Relaxed structures: In4AlP5

One point defect at a time was put into In4AlP5: In vacancy (site 1 of 4); In vacancy (site 4 of 4). The perfect cell has 30 atoms. Its lattice was held, and the atoms relaxed.

A neutral In vacancy (site 1 of 4) in In4AlP5 (Cm), 30-atom cell, spin-polarized, relaxed in PBEsol (VASP):
29
Lattice="-6.1476 3.3439 -5.9081 6.1476 3.3439 -5.9081 0 -10.0308 -0.0001" pbc="T T T"
In 0 3.442 -9.441
P 0 -4.046 -9.349
Al -2.059 -3.317 -8.319
Al 2.059 -3.317 -8.319
P -2.078 -0.928 -8.342
P 2.078 -0.928 -8.342
In 0 -0.064 -7.146
In -4.111 0.051 -7.103
In 4.111 0.051 -7.103
P 0 2.48 -7.064
P -4.37 2.58 -6.917
P 4.37 2.58 -6.917
P -2.041 -4.147 -6.07
P 2.041 -4.147 -6.07
In -2.145 3.328 -5.908
In 2.145 3.328 -5.908
In -4.177 -3.402 -4.852
In 4.177 -3.402 -4.852
In 0 -3.369 -4.752
P -4.09 -0.841 -4.697
P 0 -0.819 -4.706
P 4.09 -0.841 -4.697
P -2.043 -7.424 -3.44
P 2.043 -7.424 -3.44
In -2.035 0.029 -3.414
In 2.035 0.029 -3.414
P 0 -4.32 -2.37
Al 0 -6.719 -2.33
P 0 -7.754 -0.189

A neutral In vacancy (site 4 of 4) in In4AlP5 (Cm), 30-atom cell, spin-polarized, relaxed in PBEsol (VASP):
29
Lattice="-6.1476 3.3439 -5.9081 6.1476 3.3439 -5.9081 0 -10.0308 -0.0001" pbc="T T T"
P 0.008 -4.084 -9.371
In -0.092 3.378 -9.439
Al -2.078 -3.368 -8.314
Al 2.049 -3.361 -8.288
P -2.048 -0.977 -8.289
P 2.049 -0.974 -8.319
P -4.098 2.585 -7.408
In -4.098 0.04 -7.15
P 0.009 2.442 -7.062
P 4.089 2.442 -7.062
In 0.026 -0.116 -7.004
In 4.072 -0.116 -7.004
P 2.049 -4.153 -6.022
P -2.024 -4.132 -6.048
In -6.085 3.331 -5.957
In -2.112 3.331 -5.957
In 2.049 -6.714 -5.789
In -4.098 -3.329 -4.796
In 0.008 -3.273 -4.733
In 4.09 -3.273 -4.733
P -4.098 -0.778 -4.713
P 0.265 -0.751 -4.528
P 3.833 -0.751 -4.528
P -2.057 -7.428 -3.463
In -1.957 0.034 -3.531
P 2.049 -7.561 -3.393
Al 0.028 -6.712 -2.406
P -0.001 -4.321 -2.381
P -0.025 -7.476 -0.14
